CsAgSn2O3 (C2)

CsAgSn2O3 was built from K2Pb2O3 (I213) by replacing 50% of the K by Cs in an ordered pattern, then replacing Pb by Sn, then replacing K by Ag.

We optimised the atoms and lattice with plane-wave r2SCAN in our DFT code, keeping the symmetry. We then ran the hybrid HSE06 (VASP) on the result. For comparison we relaxed it with PBEsol (our DFT code) and the machine-learned potential MACE-MPA-0.

Computing times, on virtual CPUs of a shared AMD EPYC server
Method | k-points | One run
r2SCAN (our DFT code) | 4×4×4 | 2.3 min on 1 CPU
PBEsol (our DFT code) | 4×4×4 | 84 s on 1 CPU
r2SCAN (our DFT code, second run) | 4×4×4 | 77 s on 1 CPU
TM (VASP) | 4×4×4 | not given
r2SCANh (our DFT code) | 3×3×3 | 1.7 min on 2 CPUs
HSE06 (VASP) | 3×3×3 | not given
MACE-MPA-0 | n/a | under 1 s on 1 CPU
One run is the wall time to compute the 14-atom cell from scratch, at fixed geometry with those k-points, plus any analysis of its bands, orbitals and charges, which differs between methods.

An atom moved by 1.0 Å as the cell relaxed, so its bonds may not be those that it was built with.

Property | r2SCAN | HSE06 | PBEsol | MACE-MPA-0
Band gap (eV) | 1.44 | 1.87 | 1.22 | n/a
Formation energy (eV/atom) | −1.097 | n/a | −1.017 | −1.134
Volume per atom (Å³) | 23.17 | n/a | 22.47 | 25.37
Mean static permittivity | 8.9 | n/a | 10.8 | n/a
Bulk modulus (GPa) | n/a | n/a | 18 | 15
Harmonic-mean electron mass (m_e) | n/a | n/a | 0.604 | n/a

In r2SCAN the valence edge is mainly O p, Sn p and Sn s.

At 0 K, r2SCAN finds no imaginary vibration at the zone centre.

The crystal is monoclinic, C2 (No. 5), with a = 11.770 Å, b = 8.972 Å, c = 8.438 Å, β = 133.3°. Its sites are O 2b (0, 0.230, 1/2), 2a (0, 0.191, 0), 4c (0.2785, 0.213, 0.537), 4c (0.2939, 0.007, 0.272); Ag 4c (0.0006, 0.579, 0.316); Cs 4c (0.4950, 0.484, 0.258); Sn 4c (0.2307, 0.272, 0.730), 4c (0.2298, 0.234, 0.246). Cs has 5 O at 2.89 to 3.28 Å; Ag has 3 O at 2.29 to 2.62 Å; Sn has 3 O at 2.01 to 2.13 Å.